Relaxed structures: Hf4InGaN2

In Hf4InGaN2, one N atom in 8 was replaced by C, O or S. All runs used one cell of 32 atoms, in which the atoms and the lattice relaxed.

Hf4InGaN2 (P-6m2), relaxed in r2SCAN+rVV10:
{"group": "P-6m2", "cell": {"a": 3.207, "c": 14.287}, "sites": [["Ga", "1d", "1/3", "2/3", 0.5], ["Hf", "2g", 0, 0, 0.3472], ["Hf", "2h", "1/3", "2/3", 0.1712], ["In", "1a", 0, 0, 0], ["N", "2i", "2/3", "1/3", 0.2592]]}

C substituting for N in Hf4InGaN2 (P-6m2), 1 in 8, relaxed in r2SCAN:
{"group": "P3m1", "cell": {"a": 6.456, "c": 14.313}, "sites": [["C", "1a", 0, 0, 0.259], ["Ga", "1b", "1/3", "2/3", 0.5006], ["Ga", "3d", 0.3366, 0.1683, 0.5002], ["Hf", "1b", "1/3", "2/3", 0.1722], ["Hf", "1b", "1/3", "2/3", 0.8284], ["Hf", "1c", "2/3", "1/3", 0.3462], ["Hf", "1c", "2/3", "1/3", 0.6537], ["Hf", "3d", 0.1666, 0.3332, 0.6529], ["Hf", "3d", 0.1667, 0.3334, 0.3471], ["Hf", "3d", 0.333, 0.1665, 0.8284], ["Hf", "3d", 0.3338, 0.1669, 0.1717], ["In", "1c", "2/3", "1/3", 0.9993], ["In", "3d", 0.167, 0.3341, 0.9999], ["N", "1a", 0, 0, 0.7405], ["N", "3d", 0.0003, 0.5001, 0.2591], ["N", "3d", 0.0003, 0.5002, 0.7407]]}

C substituting for N in Hf4InGaN2 (P-6m2), 1 in 8, relaxed in PBEsol:
{"group": "P3m1", "cell": {"a": 6.415, "c": 14.235}, "sites": [["C", "1a", 0, 0, 0.2585], ["Ga", "1b", "1/3", "2/3", 0.5007], ["Ga", "3d", 0.3358, 0.1679, 0.5002], ["Hf", "1b", "1/3", "2/3", 0.1721], ["Hf", "1b", "1/3", "2/3", 0.8284], ["Hf", "1c", "2/3", "1/3", 0.3456], ["Hf", "1c", "2/3", "1/3", 0.6542], ["Hf", "3d", 0.1666, 0.3332, 0.6536], ["Hf", "3d", 0.1668, 0.3337, 0.3466], ["Hf", "3d", 0.333, 0.1665, 0.8284], ["Hf", "3d", 0.3341, 0.1671, 0.1714], ["In", "1c", "2/3", "1/3", 0.9992], ["In", "3d", 0.167, 0.334, 0.9999], ["N", "1a", 0, 0, 0.7411], ["N", "3d", 0.0002, 0.5001, 0.2587], ["N", "3d", 0.0002, 0.5001, 0.7413]]}

C substituting for N in Hf4InGaN2 (P-6m2), 1 in 8, relaxed in r2SCAN+rVV10:
{"group": "P3m1", "cell": {"a": 6.436, "c": 14.269}, "sites": [["C", "1a", 0, 0, 0.2589], ["Ga", "1b", "1/3", "2/3", 0.5006], ["Ga", "3d", 0.3366, 0.1683, 0.5002], ["Hf", "1b", "1/3", "2/3", 0.1719], ["Hf", "1b", "1/3", "2/3", 0.8286], ["Hf", "1c", "2/3", "1/3", 0.3463], ["Hf", "1c", "2/3", "1/3", 0.6536], ["Hf", "3d", 0.1666, 0.3332, 0.6528], ["Hf", "3d", 0.1667, 0.3335, 0.3473], ["Hf", "3d", 0.333, 0.1665, 0.8287], ["Hf", "3d", 0.3339, 0.167, 0.1713], ["In", "1c", "2/3", "1/3", 0.9993], ["In", "3d", 0.167, 0.3341, 0.9999], ["N", "1a", 0, 0, 0.7406], ["N", "3d", 0.0003, 0.5001, 0.259], ["N", "3d", 0.0003, 0.5002, 0.7409]]}

C substituting for N in Hf4InGaN2 (P-6m2), 1 in 8, relaxed in HSE06:
{"group": "P3m1", "cell": {"a": 6.455, "c": 14.361}, "sites": [["C", "1a", 0, 0, 0.2586], ["Ga", "1b", "1/3", "2/3", 0.5006], ["Ga", "3d", 0.3363, 0.1681, 0.5001], ["Hf", "1b", "1/3", "2/3", 0.1723], ["Hf", "1b", "1/3", "2/3", 0.8284], ["Hf", "1c", "2/3", "1/3", 0.3452], ["Hf", "1c", "2/3", "1/3", 0.6545], ["Hf", "3d", 0.1666, 0.3332, 0.6538], ["Hf", "3d", 0.1667, 0.3334, 0.3461], ["Hf", "3d", 0.333, 0.1665, 0.8284], ["Hf", "3d", 0.3338, 0.1669, 0.1718], ["In", "1c", "2/3", "1/3", 0.9993], ["In", "3d", 0.1671, 0.3341, 0], ["N", "1a", 0, 0, 0.7409], ["N", "3d", 0.0003, 0.5001, 0.2587], ["N", "3d", 0.0003, 0.5001, 0.7411]]}

O substituting for N in Hf4InGaN2 (P-6m2), 1 in 8, relaxed in r2SCAN:
{"group": "P3m1", "cell": {"a": 6.431, "c": 14.338}, "sites": [["Ga", "1b", "1/3", "2/3", 0.5007], ["Ga", "3d", 0.3311, 0.1655, 0.5001], ["Hf", "1b", "1/3", "2/3", 0.1719], ["Hf", "1b", "1/3", "2/3", 0.828], ["Hf", "1c", "2/3", "1/3", 0.3477], ["Hf", "1c", "2/3", "1/3", 0.6526], ["Hf", "3d", 0.1666, 0.3332, 0.6528], ["Hf", "3d", 0.1699, 0.3398, 0.3486], ["Hf", "3d", 0.3331, 0.1666, 0.8282], ["Hf", "3d", 0.3403, 0.1702, 0.1698], ["In", "1c", "2/3", "1/3", 0.9989], ["In", "3d", 0.1668, 0.3335, 0.9997], ["N", "1a", 0, 0, 0.7407], ["N", "3d", 0.5002, 0.0003, 0.7405], ["N", "3d", 0.5003, 0.0006, 0.2598], ["O", "1a", 0, 0, 0.2608]]}

O substituting for N in Hf4InGaN2 (P-6m2), 1 in 8, relaxed in PBEsol:
{"group": "P3m1", "cell": {"a": 6.39, "c": 14.268}, "sites": [["Ga", "1b", "1/3", "2/3", 0.5004], ["Ga", "3d", 0.3319, 0.166, 0.5], ["Hf", "1b", "1/3", "2/3", 0.1716], ["Hf", "1b", "1/3", "2/3", 0.8285], ["Hf", "1c", "2/3", "1/3", 0.3465], ["Hf", "1c", "2/3", "1/3", 0.6536], ["Hf", "3d", 0.1666, 0.3332, 0.6537], ["Hf", "3d", 0.1695, 0.3389, 0.3472], ["Hf", "3d", 0.3331, 0.1666, 0.8287], ["Hf", "3d", 0.3392, 0.1696, 0.1701], ["In", "1c", "2/3", "1/3", 0.9994], ["In", "3d", 0.1668, 0.3335, 0.9999], ["N", "1a", 0, 0, 0.7412], ["N", "3d", 0.5001, 0.0002, 0.7412], ["N", "3d", 0.5002, 0.0004, 0.259], ["O", "1a", 0, 0, 0.2596]]}

O substituting for N in Hf4InGaN2 (P-6m2), 1 in 8, relaxed in r2SCAN+rVV10:
{"group": "P3m1", "cell": {"a": 6.411, "c": 14.294}, "sites": [["Ga", "1b", "1/3", "2/3", 0.5007], ["Ga", "3d", 0.3311, 0.1655, 0.5001], ["Hf", "1b", "1/3", "2/3", 0.1716], ["Hf", "1b", "1/3", "2/3", 0.8283], ["Hf", "1c", "2/3", "1/3", 0.3479], ["Hf", "1c", "2/3", "1/3", 0.6524], ["Hf", "3d", 0.1666, 0.3332, 0.6527], ["Hf", "3d", 0.1697, 0.3394, 0.3487], ["Hf", "3d", 0.3332, 0.1666, 0.8285], ["Hf", "3d", 0.3399, 0.1699, 0.1696], ["In", "1c", "2/3", "1/3", 0.999], ["In", "3d", 0.1668, 0.3335, 0.9997], ["N", "1a", 0, 0, 0.7407], ["N", "3d", 0.5002, 0.0003, 0.7406], ["N", "3d", 0.5003, 0.0006, 0.2597], ["O", "1a", 0, 0, 0.2606]]}

O substituting for N in Hf4InGaN2 (P-6m2), 1 in 8, relaxed in HSE06:
{"group": "P3m1", "cell": {"a": 6.431, "c": 14.383}, "sites": [["Ga", "1b", "1/3", "2/3", 0.5007], ["Ga", "3d", 0.3311, 0.1656, 0.5001], ["Hf", "1b", "1/3", "2/3", 0.1719], ["Hf", "1b", "1/3", "2/3", 0.8281], ["Hf", "1c", "2/3", "1/3", 0.3465], ["Hf", "1c", "2/3", "1/3", 0.6538], ["Hf", "3d", 0.1666, 0.3332, 0.6539], ["Hf", "3d", 0.17, 0.3399, 0.3474], ["Hf", "3d", 0.3331, 0.1665, 0.8283], ["Hf", "3d", 0.3405, 0.1703, 0.1699], ["In", "1c", "2/3", "1/3", 0.9989], ["In", "3d", 0.1668, 0.3336, 0.9997], ["N", "1a", 0, 0, 0.7413], ["N", "3d", 0.5002, 0.0003, 0.7412], ["N", "3d", 0.5003, 0.0006, 0.2592], ["O", "1a", 0, 0, 0.2601]]}

S substituting for N in Hf4InGaN2 (P-6m2), 1 in 8, relaxed in r2SCAN:
{"group": "P3m1", "cell": {"a": 6.511, "c": 14.339}, "sites": [["Ga", "1b", "1/3", "2/3", 0.506], ["Ga", "3d", 0.3401, 0.17, 0.502], ["Hf", "1b", "1/3", "2/3", 0.1719], ["Hf", "1b", "1/3", "2/3", 0.8266], ["Hf", "1c", "2/3", "1/3", 0.3471], ["Hf", "1c", "2/3", "1/3", 0.6556], ["Hf", "3d", 0.1663, 0.3325, 0.6534], ["Hf", "3d", 0.176, 0.352, 0.3535], ["Hf", "3d", 0.3319, 0.166, 0.8268], ["Hf", "3d", 0.3555, 0.1778, 0.1658], ["In", "1c", "2/3", "1/3", 0.993], ["In", "3d", 0.1677, 0.3353, 0.9981], ["N", "1a", 0, 0, 0.7402], ["N", "3d", 0.0007, 0.5004, 0.7408], ["N", "3d", 0.0011, 0.5005, 0.26], ["S", "1a", 0, 0, 0.2583]]}

S substituting for N in Hf4InGaN2 (P-6m2), 1 in 8, relaxed in PBEsol:
{"group": "P3m1", "cell": {"a": 6.47, "c": 14.262}, "sites": [["Ga", "1b", "1/3", "2/3", 0.5059], ["Ga", "3d", 0.3388, 0.1694, 0.5019], ["Hf", "1b", "1/3", "2/3", 0.1717], ["Hf", "1b", "1/3", "2/3", 0.827], ["Hf", "1c", "2/3", "1/3", 0.3462], ["Hf", "1c", "2/3", "1/3", 0.6561], ["Hf", "3d", 0.1663, 0.3326, 0.6544], ["Hf", "3d", 0.1759, 0.3517, 0.3522], ["Hf", "3d", 0.3321, 0.1661, 0.8272], ["Hf", "3d", 0.3548, 0.1774, 0.1659], ["In", "1c", "2/3", "1/3", 0.9933], ["In", "3d", 0.1676, 0.3351, 0.9983], ["N", "1a", 0, 0, 0.7409], ["N", "3d", 0.0005, 0.5003, 0.7413], ["N", "3d", 0.0008, 0.5004, 0.2592], ["S", "1a", 0, 0, 0.2577]]}

S substituting for N in Hf4InGaN2 (P-6m2), 1 in 8, relaxed in r2SCAN+rVV10:
{"group": "P3m1", "cell": {"a": 6.49, "c": 14.298}, "sites": [["Ga", "1b", "1/3", "2/3", 0.506], ["Ga", "3d", 0.3404, 0.1702, 0.502], ["Hf", "1b", "1/3", "2/3", 0.1716], ["Hf", "1b", "1/3", "2/3", 0.8269], ["Hf", "1c", "2/3", "1/3", 0.3471], ["Hf", "1c", "2/3", "1/3", 0.6555], ["Hf", "3d", 0.1663, 0.3325, 0.6533], ["Hf", "3d", 0.1759, 0.3518, 0.3536], ["Hf", "3d", 0.3319, 0.166, 0.8271], ["Hf", "3d", 0.3552, 0.1776, 0.1655], ["In", "1c", "2/3", "1/3", 0.993], ["In", "3d", 0.1676, 0.3353, 0.9982], ["N", "1a", 0, 0, 0.7402], ["N", "3d", 0.0008, 0.5004, 0.7409], ["N", "3d", 0.0011, 0.5005, 0.2599], ["S", "1a", 0, 0, 0.2582]]}

S substituting for N in Hf4InGaN2 (P-6m2), 1 in 8, relaxed in HSE06:
{"group": "P3m1", "cell": {"a": 6.512, "c": 14.379}, "sites": [["Ga", "1b", "1/3", "2/3", 0.5059], ["Ga", "3d", 0.3392, 0.1696, 0.502], ["Hf", "1b", "1/3", "2/3", 0.1718], ["Hf", "1b", "1/3", "2/3", 0.8266], ["Hf", "1c", "2/3", "1/3", 0.3461], ["Hf", "1c", "2/3", "1/3", 0.6565], ["Hf", "3d", 0.1663, 0.3327, 0.6547], ["Hf", "3d", 0.1759, 0.3519, 0.3521], ["Hf", "3d", 0.3321, 0.1661, 0.8269], ["Hf", "3d", 0.3549, 0.1774, 0.1659], ["In", "1c", "2/3", "1/3", 0.9932], ["In", "3d", 0.1676, 0.3352, 0.9981], ["N", "1a", 0, 0, 0.741], ["N", "3d", 0.0006, 0.5003, 0.7415], ["N", "3d", 0.0008, 0.5004, 0.2592], ["S", "1a", 0, 0, 0.2578]]}
